Relaxed structures: TaNbC2

In TaNbC2, every Nb atom was replaced by V, Ru or W. Each began in the structure of TaNbC2, and the atoms and the lattice relaxed within its symmetry.

TaNbC2 (P4/mmm), relaxed in SCAN (VASP):
{"group": "P4/mmm", "cell": {"a": 3.155, "c": 4.455}, "sites": [["C", "1a", 0, 0, 0], ["C", "1d", 0.5, 0.5, 0.5], ["Nb", "1b", 0, 0, 0.5], ["Ta", "1c", 0.5, 0.5, 0]]}

TaVC2 (P4/mmm), relaxed in SCAN (VASP):
{"group": "P4/mmm", "cell": {"a": 3.059, "c": 4.307}, "sites": [["C", "1a", 0, 0, 0], ["C", "1d", 0.5, 0.5, 0.5], ["Ta", "1c", 0.5, 0.5, 0], ["V", "1b", 0, 0, 0.5]]}

TaRuC2 (P4/mmm), spin-polarized, unstable to distortion according to a learned potential, relaxed in SCAN (VASP):
{"group": "P4/mmm", "cell": {"a": 3.092, "c": 4.412}, "sites": [["C", "1a", 0, 0, 0], ["C", "1d", 0.5, 0.5, 0.5], ["Ru", "1b", 0, 0, 0.5], ["Ta", "1c", 0.5, 0.5, 0]]}

TaWC2 (P4/mmm), unstable to distortion according to a learned potential, relaxed in SCAN (VASP):
{"group": "P4/mmm", "cell": {"a": 3.104, "c": 4.413}, "sites": [["C", "1a", 0, 0, 0], ["C", "1d", 0.5, 0.5, 0.5], ["Ta", "1c", 0.5, 0.5, 0], ["W", "1b", 0, 0, 0.5]]}

TaWC2 (P4/mmm), held on the lattice of TaNbC2, relaxed in PBE (VASP):
{"group": "P4/mmm", "cell": {"a": 3.17, "c": 4.476}, "sites": [["C", "1a", 0, 0, 0], ["C", "1d", 0.5, 0.5, 0.5], ["Ta", "1c", 0.5, 0.5, 0], ["W", "1b", 0, 0, 0.5]]}

TaWC2 (P4/mmm), held on the lattice of TaNbC2, relaxed in SCAN (VASP):
{"group": "P4/mmm", "cell": {"a": 3.155, "c": 4.455}, "sites": [["C", "1a", 0, 0, 0], ["C", "1d", 0.5, 0.5, 0.5], ["Ta", "1c", 0.5, 0.5, 0], ["W", "1b", 0, 0, 0.5]]}
